Relaxed structures: NbMoCN

The C and N atoms of NbMoCN were arranged in different patterns on the sites that they share. All patterns used one cell of 16 atoms with 8 of these sites, and the atoms and the lattice relaxed.

NbMoCN (P3m1), P3m1 order with 25% unlike pairs, relaxed in PBE (VASP):
{"group": "P3m1", "cell": {"a": 2.965, "c": 5.527}, "sites": [["C", "1a", 0, 0, 0.0095], ["Mo", "1c", "2/3", "1/3", 0.2462], ["N", "1a", 0, 0, 0.4908], ["Nb", "1b", "1/3", "2/3", 0.7536]]}

NbMoCN (Pmn21), relaxed in PBE (VASP):
{"group": "Pmn2_1", "cell": {"a": 2.967, "b": 5.521, "c": 5.139}, "sites": [["C", "2a", 0, 0.7615, 0.0014], ["Mo", "2a", 0, 0.0019, 0.6657], ["N", "2a", 0, 0.2435, 0.999], ["Nb", "2a", 0, 0.4968, 0.3339]]}

NbMoCN (P3m1), P3m1 order with 62% unlike pairs, relaxed in PBE (VASP):
{"group": "P3m1", "cell": {"a": 5.933, "c": 5.522}, "sites": [["C", "1c", "2/3", "1/3", 0.5089], ["C", "3d", 0.1661, 0.3321, 0.9861], ["Mo", "1a", 0, 0, 0.7511], ["Mo", "3d", 0.0002, 0.5001, 0.7475], ["N", "1c", "2/3", "1/3", 0.9911], ["N", "3d", 0.1674, 0.3347, 0.5043], ["Nb", "1b", "1/3", "2/3", 0.2401], ["Nb", "3d", 0.3334, 0.1667, 0.2463]]}

NbMoCN (Pmm2), relaxed in PBE (VASP):
{"group": "Pmm2", "cell": {"a": 2.973, "b": 5.512, "c": 5.135}, "sites": [["C", "2g", 0, 0.2605, 0.0012], ["Mo", "1b", 0, 0.5, 0.3312], ["Mo", "1d", 0.5, 0.5, 0.8337], ["N", "2h", 0.5, 0.258, 0.4991], ["Nb", "1a", 0, 0, 0.6686], ["Nb", "1c", 0.5, 0, 0.1659]]}
